Orthorhombic ScFeRuCP from first principles

ScFeRuCP was derived from ScFe2CP (Cmcm) by replacing 50% of the Fe by Ru in an ordered pattern.

Method
The geometry is from r2SCAN (VASP, 520 eV cutoff) under symmetry constraints. Values from PBEsol (VASP) and the machine-learned potential PET-OMat-S follow a separate relaxation.

Computing times, on virtual CPUs of a shared Intel Xeon server
Method | k-points | One run
r2SCAN (VASP) | 9×9×5 | not given
r2SCAN (GPAW) | 9×9×5 | 6.7 min on 8 CPUs
PBEsol (VASP) | 9×9×5 | not given
PET-OMat-S | n/a | under 1 s on 1 CPU
PBEsol+DMFT (w2dynamics) | 10×10×6 | not given
One run is the wall time to compute the 10-atom cell from scratch, at fixed geometry with those k-points, plus any analysis of its bands, orbitals and charges, which differs between methods. DMFT's k-points and times are for primitive cells, which can have fewer atoms, and one run covers its bands and all the iterations of its loop.

The properties listed below are for a state with no moment on Fe. The formation energy's elemental references include diamond-cubic C and orthorhombic P. The density of states is a broadened average over interpolated bands, and can be 20% or more from the value at the Fermi level itself.

Structure
The crystal is orthorhombic (Cmc21). Its primitive cell in POSCAR format:
ScFeRuCP
1.0
1.7771 -5.3422 0
1.7771 5.3422 0
0 0 6.6788
C P Sc Ru Fe
2 2 2 2 2
Direct
0.0107 0.9893 0.9985
0.9893 0.0107 0.4985
0.2664 0.7336 0.2525
0.7336 0.2664 0.7525
0.5414 0.4586 0.2464
0.4586 0.5414 0.7464
0.8399 0.1601 0.0545
0.1601 0.8399 0.5545
0.1694 0.8306 0.9481
0.8306 0.1694 0.4481

Properties
Method | Formation energy (eV/atom) | Volume per atom (Å³) | Bulk modulus (GPa) | Density of states within 0.4 eV of E_F (states/eV per atom)
r2SCAN | −0.642 | 12.68 | n/a | 0.46
PBEsol | −0.708 | 12.48 | n/a | 0.49
PET-OMat-S | −0.651 | 12.86 | 199 | n/a

It has no band gap in r2SCAN, and the states at the Fermi level are mainly Fe d and Ru d. Dynamical mean-field theory (PBEsol+DMFT in w2dynamics; U = 6.6 eV and J = 0.82 eV on Fe d; U = 4.7 eV and J = 0.62 eV on Ru d; a static U of 2 eV on P p) describes the paramagnet at 600 K. Such results depend on U and J, and some true Mott insulators stay metals. The paramagnet is a Fermi liquid. It has a mass enhancement of 1.2 and no large unscreened d moment.

Stability
At 0 K, PET-OMat-S finds no imaginary vibration in a supercell of 80 atoms. Its r2SCAN energy of mixing from ScFe2CP and ScRu2CP in the Cmcm structure is +15 meV/atom.